Relaxed structures: ZrCl4

Hydrostatic pressure was applied to ZrCl4. The atoms and the lattice relaxed at each pressure.

ZrCl4 (I-42m), relaxed in LDA (VASP):
{"group": "I-42m", "cell": {"a": 5.175, "c": 10.317}, "sites": [["Cl", "8i", 0.2432, 0.2432, 0.3704], ["Zr", "2a", 0, 0, 0]]}

ZrCl4 (I-42m), at 2 GPa, relaxed in HSE06+D3 (VASP):
{"group": "I-42m", "cell": {"a": 5.205, "c": 10.411}, "sites": [["Cl", "8i", 0.2444, 0.2444, 0.3715], ["Zr", "2a", 0, 0, 0]]}

ZrCl4 (I-42m), at 2 GPa, relaxed in rVV10 (our DFT code):
{"group": "I-42m", "cell": {"a": 5.099, "c": 10.263}, "sites": [["Cl", "8i", 0.2359, 0.2359, 0.3682], ["Zr", "2a", 0, 0, 0]]}

ZrCl4 (I-42m), at 2 GPa, relaxed in r2SCAN+D3(BJ) (our DFT code):
{"group": "I-42m", "cell": {"a": 5.116, "c": 10.274}, "sites": [["Cl", "8i", 0.2389, 0.2389, 0.3694], ["Zr", "2a", 0, 0, 0]]}

ZrCl4 (I-42m), at 2 GPa, relaxed in LDA (VASP):
{"group": "I-42m", "cell": {"a": 4.963, "c": 10.016}, "sites": [["Cl", "8i", 0.2332, 0.2332, 0.3668], ["Zr", "2a", 0, 0, 0]]}

ZrCl4 (I-42m), at 4 GPa, relaxed in HSE06+D3 (VASP):
{"group": "I-42m", "cell": {"a": 5.031, "c": 10.133}, "sites": [["Cl", "8i", 0.2364, 0.2364, 0.3684], ["Zr", "2a", 0, 0, 0]]}

ZrCl4 (I-42m), at 4 GPa, relaxed in rVV10 (our DFT code):
{"group": "I-42m", "cell": {"a": 4.984, "c": 10.041}, "sites": [["Cl", "8i", 0.2304, 0.2304, 0.366], ["Zr", "2a", 0, 0, 0]]}

ZrCl4 (I-42m), at 4 GPa, relaxed in r2SCAN+D3(BJ) (our DFT code):
{"group": "I-42m", "cell": {"a": 4.987, "c": 10.034}, "sites": [["Cl", "8i", 0.2327, 0.2327, 0.367], ["Zr", "2a", 0, 0, 0]]}

ZrCl4 (I-42m), at 4 GPa, relaxed in LDA (VASP):
{"group": "I-42m", "cell": {"a": 4.862, "c": 9.803}, "sites": [["Cl", "8i", 0.228, 0.228, 0.3647], ["Zr", "2a", 0, 0, 0]]}

ZrCl4 (I-42m), at 8 GPa, relaxed in HSE06+D3 (VASP):
{"group": "I-42m", "cell": {"a": 4.858, "c": 9.746}, "sites": [["Cl", "8i", 0.2276, 0.2276, 0.3649], ["Zr", "2a", 0, 0, 0]]}

ZrCl4 (I-42m), at 8 GPa, relaxed in rVV10 (our DFT code):
{"group": "I-42m", "cell": {"a": 4.863, "c": 9.662}, "sites": [["Cl", "8i", 0.2237, 0.2237, 0.3633], ["Zr", "2a", 0, 0, 0]]}

ZrCl4 (I-42m), at 8 GPa, relaxed in r2SCAN+D3(BJ) (our DFT code):
{"group": "I-42m", "cell": {"a": 4.852, "c": 9.654}, "sites": [["Cl", "8i", 0.2254, 0.2254, 0.3641], ["Zr", "2a", 0, 0, 0]]}

ZrCl4 (I-42m), at 8 GPa, relaxed in LDA (VASP):
{"group": "I-42m", "cell": {"a": 4.765, "c": 9.392}, "sites": [["Cl", "8i", 0.2215, 0.2215, 0.3622], ["Zr", "2a", 0, 0, 0]]}
